Mg2Zn2Si4P3N5 (P1)

Mg2Zn2Si4P3N5 was derived from MgZnSi2N4 (P21; itself made from MgSiN2 by substitution) by replacing 37.5% of the N by P in an ordered pattern.

We optimised the atoms and lattice with plane-wave PBE. We then ran the hybrid HSE06 on the result. For comparison we relaxed it with the machine-learned potential SevenNet-l3i5.

Computing times, on virtual CPUs of a shared Intel Xeon (Granite Rapids) server
Method | k-points | One run
PBE | 5×5×4 | 2.9 min on 1 CPU
r2SCAN | 5×5×4 | 2.2 min on 1 CPU
HSE06 | 3×3×2 | 4.7 min on 1 CPU
SevenNet-l3i5 | n/a | under 1 s on 1 CPU
One run is the wall time to compute the 16-atom cell from scratch, at fixed geometry with those k-points, plus any analysis of its bands, orbitals and charges, which differs between methods.

The HSE06 k-mesh misses a band edge, which was reached by a step of 0.54 eV along the PBE bands. The formation energy's elemental references include orthorhombic P.

The crystal is triclinic (P1). Its primitive cell in fractional coordinates:
a, b, c = 5.997, 5.359, 6.901 Å; α, β, γ = 90.49°, 88.35°, 90.19°
N 0.6274 0.4276 0.1619
N 0.5514 0.3548 0.5823
N 0.0169 0.3526 0.908
N 0.9306 0.8521 0.0967
N 0.4584 0.8525 0.395
P 0.3949 0.9128 0.8757
P 0.8976 0.885 0.6247
P 0.1169 0.3893 0.3518
Mg 0.6256 0.0276 0.1637
Mg 0.3971 0.4299 0.8822
Si 0.038 0.0237 0.8997
Si 0.9045 0.5227 0.1076
Si 0.473 0.5218 0.3731
Si 0.5526 0.0255 0.5938
Zn 0.8905 0.4527 0.6426
Zn 0.1245 0.9535 0.3412

Property | Method and value
Band gap (eV) | PBE gives 1.78, HSE06 gives 2.67
Formation energy (eV/atom) | PBE gives −0.649, SevenNet-l3i5 gives −0.664
Volume per atom (Å³) | PBE gives 13.86, SevenNet-l3i5 gives 13.85
Harmonic-mean electron mass (m_e) | PBE gives 0.607
Harmonic-mean hole mass (m_e) | PBE gives 1.87

In PBE the gap is indirect; the valence edge is mainly P p and N p.

Its PBE energy of mixing from MgZnSi2N4 and MgZnSi2P4 in the P21 structure is +88 meV/atom.